Relaxed structures: LiCuO

Shear strain was applied to LiCuO between [110] and [001]. The strain is the decrease of the right angle between them, in hundredths of a radian. Only the atoms relaxed in the strained cells.

LiCuO (I4/mmm), +1.12% shear strain between [110] and [001], relaxed in PBE (VASP):
{"group": "C2/m", "cell": {"a": 3.873, "b": 12.038, "c": 6.302, "beta": 107.25}, "sites": [["Cu", "4g", 0, 0.1586, 0], ["Cu", "4i", 0.1611, 0, 0.3173], ["Li", "8j", 0.1771, 0.3245, 0.351], ["O", "8j", 0.1572, 0.1548, 0.3095]]}

LiCuO (I4/mmm), +2.25% shear strain between [110] and [001], relaxed in PBE (VASP):
{"group": "C2/m", "cell": {"a": 3.873, "b": 12.038, "c": 6.282, "beta": 106.66}, "sites": [["Cu", "4g", 0, 0.1586, 0], ["Cu", "4i", 0.1635, 0, 0.3172], ["Li", "8j", 0.1788, 0.3245, 0.3511], ["O", "8j", 0.1599, 0.1548, 0.3094]]}

LiCuO (I4/mmm), +3.38% shear strain between [110] and [001], relaxed in PBE (VASP):
{"group": "C2/m", "cell": {"a": 3.873, "b": 12.038, "c": 6.261, "beta": 106.07}, "sites": [["Cu", "4g", 0, 0.1586, 0], ["Cu", "4i", 0.1657, 0, 0.3171], ["Li", "8j", 0.1804, 0.3245, 0.3511], ["O", "8j", 0.1623, 0.1548, 0.3093]]}
